Relaxed structures: Ge2SnSiO8

A uniaxial stress strained Ge2SnSiO8 along [001]. Positive strain is tensile. Indices refer to the conventional cell of the ordered crystal (Pmmm). The atoms and the rest of the lattice relaxed, so that the only stress is the imposed one.

Ge2SnSiO8 (Pmmm), -2% uniaxial strain along [001], relaxed in r2SCAN (VASP):
{"group": "Pmmm", "cell": {"a": 2.934, "b": 6.233, "c": 6.238}, "sites": [["Ge", "1a", 0, 0, 0], ["Ge", "1d", 0.5, 0, 0.5], ["O", "2o", 0.5, 0.184, 0], ["O", "2p", 0.5, 0.3131, 0.5], ["O", "2q", 0, 0, 0.3056], ["O", "2r", 0, 0.5, 0.2205], ["Si", "1g", 0, 0.5, 0.5], ["Sn", "1f", 0.5, 0.5, 0]]}

Ge2SnSiO8 (Pmmm), -2% uniaxial strain along [001], relaxed in PBEsol (GPAW):
{"group": "Pmmm", "cell": {"a": 2.947, "b": 6.25, "c": 6.26}, "sites": [["Ge", "1a", 0, 0, 0], ["Ge", "1d", 0.5, 0, 0.5], ["O", "2o", 0.5, 0.1846, 0], ["O", "2p", 0.5, 0.3135, 0.5], ["O", "2q", 0, 0, 0.3058], ["O", "2r", 0, 0.5, 0.2187], ["Si", "1g", 0, 0.5, 0.5], ["Sn", "1f", 0.5, 0.5, 0]]}

Ge2SnSiO8 (Pmmm), -1% uniaxial strain along [001], relaxed in r2SCAN (VASP):
{"group": "Pmmm", "cell": {"a": 2.925, "b": 6.243, "c": 6.297}, "sites": [["Ge", "1a", 0, 0, 0], ["Ge", "1f", 0.5, 0.5, 0], ["O", "2m", 0, 0.306, 0], ["O", "2n", 0, 0.2202, 0.5], ["O", "2s", 0.5, 0, 0.184], ["O", "2t", 0.5, 0.5, 0.3138], ["Si", "1g", 0, 0.5, 0.5], ["Sn", "1d", 0.5, 0, 0.5]]}

Ge2SnSiO8 (Pmmm), -1% uniaxial strain along [001], relaxed in PBEsol (GPAW):
{"group": "Pmmm", "cell": {"a": 2.936, "b": 6.268, "c": 6.314}, "sites": [["Ge", "1a", 0, 0, 0], ["Ge", "1f", 0.5, 0.5, 0], ["O", "2m", 0, 0.3061, 0], ["O", "2n", 0, 0.2185, 0.5], ["O", "2s", 0.5, 0, 0.1846], ["O", "2t", 0.5, 0.5, 0.3141], ["Si", "1g", 0, 0.5, 0.5], ["Sn", "1d", 0.5, 0, 0.5]]}

Ge2SnSiO8 (Pmmm), +1% uniaxial strain along [001], relaxed in r2SCAN (VASP):
{"group": "Pmmm", "cell": {"a": 2.908, "b": 6.256, "c": 6.424}, "sites": [["Ge", "1a", 0, 0, 0], ["Ge", "1f", 0.5, 0.5, 0], ["O", "2m", 0, 0.3067, 0], ["O", "2n", 0, 0.2196, 0.5], ["O", "2s", 0.5, 0, 0.1839], ["O", "2t", 0.5, 0.5, 0.3156], ["Si", "1g", 0, 0.5, 0.5], ["Sn", "1d", 0.5, 0, 0.5]]}

Ge2SnSiO8 (Pmmm), +1% uniaxial strain along [001], relaxed in PBEsol (GPAW):
{"group": "Pmmm", "cell": {"a": 2.918, "b": 6.284, "c": 6.441}, "sites": [["Ge", "1a", 0, 0, 0], ["Ge", "1f", 0.5, 0.5, 0], ["O", "2m", 0, 0.3068, 0], ["O", "2n", 0, 0.2179, 0.5], ["O", "2s", 0.5, 0, 0.1845], ["O", "2t", 0.5, 0.5, 0.3158], ["Si", "1g", 0, 0.5, 0.5], ["Sn", "1d", 0.5, 0, 0.5]]}

Ge2SnSiO8 (Pmmm), +2% uniaxial strain along [001], relaxed in r2SCAN (VASP):
{"group": "Pmmm", "cell": {"a": 2.9, "b": 6.264, "c": 6.488}, "sites": [["Ge", "1a", 0, 0, 0], ["Ge", "1f", 0.5, 0.5, 0], ["O", "2m", 0, 0.3071, 0], ["O", "2n", 0, 0.2193, 0.5], ["O", "2s", 0.5, 0, 0.1837], ["O", "2t", 0.5, 0.5, 0.3167], ["Si", "1g", 0, 0.5, 0.5], ["Sn", "1d", 0.5, 0, 0.5]]}

Ge2SnSiO8 (Pmmm), +2% uniaxial strain along [001], relaxed in PBEsol (GPAW):
{"group": "Pmmm", "cell": {"a": 2.909, "b": 6.292, "c": 6.505}, "sites": [["Ge", "1a", 0, 0, 0], ["Ge", "1f", 0.5, 0.5, 0], ["O", "2m", 0, 0.3072, 0], ["O", "2n", 0, 0.2175, 0.5], ["O", "2s", 0.5, 0, 0.1843], ["O", "2t", 0.5, 0.5, 0.3169], ["Si", "1g", 0, 0.5, 0.5], ["Sn", "1d", 0.5, 0, 0.5]]}

Ge2SnSiO8 (Pmmm), +2% uniaxial strain along [001], other dimensions held, relaxed in r2SCAN (VASP):
{"group": "Pmmm", "cell": {"a": 2.916, "b": 6.25, "c": 6.488}, "sites": [["Ge", "1a", 0, 0, 0], ["Ge", "1f", 0.5, 0.5, 0], ["O", "2m", 0, 0.3071, 0], ["O", "2n", 0, 0.2191, 0.5], ["O", "2s", 0.5, 0, 0.1837], ["O", "2t", 0.5, 0.5, 0.3165], ["Si", "1g", 0, 0.5, 0.5], ["Sn", "1d", 0.5, 0, 0.5]]}

Ge2SnSiO8 (Pmmm), +2% uniaxial strain along [001], other dimensions held, relaxed in PBEsol (GPAW):
{"group": "Pmmm", "cell": {"a": 2.927, "b": 6.276, "c": 6.505}, "sites": [["Ge", "1a", 0, 0, 0], ["Ge", "1f", 0.5, 0.5, 0], ["O", "2m", 0, 0.3072, 0], ["O", "2n", 0, 0.2174, 0.5], ["O", "2s", 0.5, 0, 0.1842], ["O", "2t", 0.5, 0.5, 0.3167], ["Si", "1g", 0, 0.5, 0.5], ["Sn", "1d", 0.5, 0, 0.5]]}
